Hf2ZrRh6Ga3 (Immm)

This crystal was modelled from HfRh2Ga (I4/mmm) by replacing 33.3% of the Hf by Zr in an ordered pattern.

r2SCAN: meta-GGA DFT, gave the structure
HSE06: hybrid DFT, relaxed for itself
PBEsol: plane-wave DFT, relaxed for itself
PET-MAD-S 1.6: machine-learned potential, relaxed for itself

Computing times, on virtual CPUs of a shared AMD EPYC server
Method | k-points | One run
r2SCAN | 8×8×8 | 89 s on 2 CPUs
PBEsol | 8×8×8 | 2 min on 1 CPU
r2SCAN+SOC | 8×8×8 | 2 min on 6 CPUs
HSE06 | 8×8×8 | 87 s on 16 CPUs
PET-MAD-S 1.6 | n/a | under 1 s on 1 CPU
One run is the wall time to compute the 12-atom cell from scratch, at fixed geometry with those k-points, plus any analysis of its bands, orbitals and charges, which differs between methods.

HSE06 tends to make a metal's bands too wide and its moments too large, so a GGA is often nearer to measurement. The density of states is a broadened average over interpolated bands, and can be 20% or more from the value at the Fermi level itself.

Formation energy (eV/atom): r2SCAN gives −0.969, HSE06 gives −1.150, PBEsol gives −0.913, PET-MAD-S 1.6 gives −0.937
Volume per atom (Å³): r2SCAN gives 15.36, HSE06 gives 15.30, PBEsol gives 15.13, PET-MAD-S 1.6 gives 15.48
Bulk modulus (GPa): PBEsol gives 207, PET-MAD-S 1.6 gives 183
Density of states within 0.4 eV of E_F (states/eV per atom): r2SCAN gives 0.28, HSE06 gives 0.22, PBEsol gives 0.30
Shear modulus (GPa): PBEsol gives 80, PET-MAD-S 1.6 gives 64
Debye temperature from elasticity (K): PBEsol gives 353, PET-MAD-S 1.6 gives 318

It has no band gap in r2SCAN. It has none in HSE06 either.

At 0 K, r2SCAN finds no imaginary vibration at the zone centre.

data_Hf2ZrRh6Ga3
_symmetry_space_group_name_H-M 'Immm'
_symmetry_Int_Tables_number 71
_cell_length_a 4.211
_cell_length_b 6.927
_cell_length_c 12.638
_cell_angle_alpha 90
_cell_angle_beta 90
_cell_angle_gamma 90
loop_
_atom_site_label
_atom_site_fract_x
_atom_site_fract_y
_atom_site_fract_z
Ga1 0 0.5 0
Ga2 0.5 0 0.1665
Rh1 0 0.2517 0.1671
Rh2 0 0.2467 0.5
Zr1 0 0 0
Hf1 0 0 0.3327